Relaxed structures: TaNb3V2C3

One point defect at a time was put into TaNb3V2C3: C vacancy (next to 3 Ta and 3 V); Nb vacancy (site 2 of 3); Ta vacancy. The perfect cell has 36 atoms. Its lattice was held, and the atoms relaxed.

TaNb3V2C3 (P3m1), relaxed in r2SCAN:
{"group": "P3m1", "cell": {"a": 3.058, "c": 14.451}, "sites": [["C", "1b", "1/3", "2/3", 0.321], ["C", "1b", "1/3", "2/3", 0.6717], ["C", "1b", "1/3", "2/3", 0.9972], ["Nb", "1a", 0, 0, 0.4107], ["Nb", "1a", 0, 0, 0.7597], ["Nb", "1c", "2/3", "1/3", 0.5838], ["Ta", "1a", 0, 0, 0.0858], ["V", "1c", "2/3", "1/3", 0.2471], ["V", "1c", "2/3", "1/3", 0.923]]}

TaNb3V2C3 (P3m1), relaxed in PBEsol:
{"group": "P3m1", "cell": {"a": 3.039, "c": 14.355}, "sites": [["C", "1c", "2/3", "1/3", 0.3212], ["C", "1c", "2/3", "1/3", 0.6717], ["C", "1c", "2/3", "1/3", 0.997], ["Nb", "1a", 0, 0, 0.4106], ["Nb", "1a", 0, 0, 0.7595], ["Nb", "1b", "1/3", "2/3", 0.5839], ["Ta", "1a", 0, 0, 0.0857], ["V", "1b", "1/3", "2/3", 0.2475], ["V", "1b", "1/3", "2/3", 0.9229]]}

A neutral C vacancy (next to 3 Ta and 3 V) in TaNb3V2C3 (P3m1), 36-atom cell, relaxed in r2SCAN:
{"group": "P3m1", "cell": {"a": 6.117, "c": 14.451}, "sites": [["C", "1a", 0, 0, 0.328], ["C", "1a", 0, 0, 0.6787], ["C", "3d", 0.5001, 0.0002, 0.6793], ["C", "3d", 0.5001, 0.0002, 0.3277], ["C", "3d", 0.5003, 0.0006, 0.0028], ["Nb", "1b", "1/3", "2/3", 0.2376], ["Nb", "1b", "1/3", "2/3", 0.5893], ["Nb", "1c", "2/3", "1/3", 0.4162], ["Nb", "3d", 0.1668, 0.3336, 0.4158], ["Nb", "3d", 0.3322, 0.1661, 0.2397], ["Nb", "3d", 0.3338, 0.1669, 0.5891], ["Ta", "1b", "1/3", "2/3", 0.915], ["Ta", "3d", 0.334, 0.167, 0.9147], ["V", "1c", "2/3", "1/3", 0.0755], ["V", "1c", "2/3", "1/3", 0.7542], ["V", "3d", 0.1663, 0.3326, 0.7529], ["V", "3d", 0.1742, 0.3485, 0.0788]]}

A neutral C vacancy (next to 3 Ta and 3 V) in TaNb3V2C3 (P3m1), 36-atom cell, relaxed in PBEsol:
{"group": "P3m1", "cell": {"a": 6.078, "c": 14.355}, "sites": [["C", "1a", 0, 0, 0.3281], ["C", "1a", 0, 0, 0.6784], ["C", "3d", 0.5001, 0.0001, 0.3278], ["C", "3d", 0.5002, 0.0003, 0.6792], ["C", "3d", 0.5005, 0.0009, 0.0028], ["Nb", "1b", "1/3", "2/3", 0.2382], ["Nb", "1b", "1/3", "2/3", 0.5899], ["Nb", "1c", "2/3", "1/3", 0.4159], ["Nb", "3d", 0.1668, 0.3336, 0.4157], ["Nb", "3d", 0.3323, 0.1662, 0.2399], ["Nb", "3d", 0.334, 0.167, 0.5895], ["Ta", "1b", "1/3", "2/3", 0.9152], ["Ta", "3d", 0.3343, 0.1672, 0.9143], ["V", "1c", "2/3", "1/3", 0.0752], ["V", "1c", "2/3", "1/3", 0.7543], ["V", "3d", 0.1662, 0.3324, 0.7525], ["V", "3d", 0.1739, 0.3477, 0.0789]]}

A neutral Nb vacancy (site 2 of 3) in TaNb3V2C3 (P3m1), 36-atom cell, relaxed in r2SCAN:
{"group": "P3m1", "cell": {"a": 6.117, "c": 14.451}, "sites": [["C", "1c", "2/3", "1/3", 0.0024], ["C", "1c", "2/3", "1/3", 0.3309], ["C", "1c", "2/3", "1/3", 0.6772], ["C", "3d", 0.1666, 0.3333, 0.0023], ["C", "3d", 0.1669, 0.3338, 0.3285], ["C", "3d", 0.1714, 0.3428, 0.6801], ["Nb", "1a", 0, 0, 0.24], ["Nb", "1b", "1/3", "2/3", 0.4176], ["Nb", "3d", 0.005, 0.5025, 0.5902], ["Nb", "3d", 0.329, 0.1645, 0.4169], ["Nb", "3d", 0.5002, 0.0004, 0.2415], ["Ta", "1a", 0, 0, 0.9135], ["Ta", "3d", 0.5, 0.0001, 0.9134], ["V", "1b", "1/3", "2/3", 0.0766], ["V", "1b", "1/3", "2/3", 0.7578], ["V", "3d", 0.3243, 0.1622, 0.7484], ["V", "3d", 0.333, 0.1665, 0.0768]]}

A neutral Nb vacancy (site 2 of 3) in TaNb3V2C3 (P3m1), 36-atom cell, relaxed in PBEsol:
{"group": "P3m1", "cell": {"a": 6.078, "c": 14.355}, "sites": [["C", "1c", "2/3", "1/3", 0.0026], ["C", "1c", "2/3", "1/3", 0.3309], ["C", "1c", "2/3", "1/3", 0.6771], ["C", "3d", 0.1667, 0.3333, 0.0025], ["C", "3d", 0.1668, 0.3337, 0.3288], ["C", "3d", 0.1709, 0.3419, 0.6794], ["Nb", "1a", 0, 0, 0.2405], ["Nb", "1b", "1/3", "2/3", 0.4172], ["Nb", "3d", 0.005, 0.5025, 0.5902], ["Nb", "3d", 0.3297, 0.1648, 0.4169], ["Nb", "3d", 0.5003, 0.0006, 0.2418], ["Ta", "1a", 0, 0, 0.9137], ["Ta", "3d", 0.5001, 0.0001, 0.9134], ["V", "1b", "1/3", "2/3", 0.0766], ["V", "1b", "1/3", "2/3", 0.7573], ["V", "3d", 0.3242, 0.1621, 0.7482], ["V", "3d", 0.333, 0.1665, 0.0769]]}

A neutral Ta vacancy in TaNb3V2C3 (P3m1), 36-atom cell, relaxed in r2SCAN:
{"group": "P3m1", "cell": {"a": 6.117, "c": 14.451}, "sites": [["C", "1c", "2/3", "1/3", 0.0014], ["C", "1c", "2/3", "1/3", 0.3279], ["C", "1c", "2/3", "1/3", 0.6817], ["C", "3d", 0.1665, 0.333, 0.3277], ["C", "3d", 0.1671, 0.3341, 0.6802], ["C", "3d", 0.172, 0.3439, 0.0042], ["Nb", "1a", 0, 0, 0.2397], ["Nb", "1a", 0, 0, 0.5897], ["Nb", "1b", "1/3", "2/3", 0.4153], ["Nb", "3d", 0.0009, 0.5005, 0.59], ["Nb", "3d", 0.333, 0.1665, 0.4158], ["Nb", "3d", 0.5002, 0.0004, 0.2396], ["Ta", "3d", 0.0032, 0.5016, 0.9152], ["V", "1b", "1/3", "2/3", 0.0821], ["V", "1b", "1/3", "2/3", 0.7553], ["V", "3d", 0.3224, 0.1612, 0.0719], ["V", "3d", 0.3341, 0.167, 0.753]]}

A neutral Ta vacancy in TaNb3V2C3 (P3m1), 36-atom cell, relaxed in PBEsol:
{"group": "P3m1", "cell": {"a": 6.078, "c": 14.355}, "sites": [["C", "1a", 0, 0, 0.0017], ["C", "1a", 0, 0, 0.3279], ["C", "1a", 0, 0, 0.681], ["C", "3d", 0.0004, 0.5002, 0.3277], ["C", "3d", 0.5004, 0.0008, 0.68], ["C", "3d", 0.5048, 0.0095, 0.004], ["Nb", "1b", "1/3", "2/3", 0.2401], ["Nb", "1b", "1/3", "2/3", 0.5904], ["Nb", "1c", "2/3", "1/3", 0.4152], ["Nb", "3d", 0.1668, 0.3336, 0.4158], ["Nb", "3d", 0.3329, 0.1665, 0.2397], ["Nb", "3d", 0.3339, 0.1669, 0.5904], ["Ta", "3d", 0.3371, 0.1685, 0.9151], ["V", "1c", "2/3", "1/3", 0.0822], ["V", "1c", "2/3", "1/3", 0.7544], ["V", "3d", 0.1662, 0.3324, 0.7528], ["V", "3d", 0.1719, 0.3438, 0.0722]]}
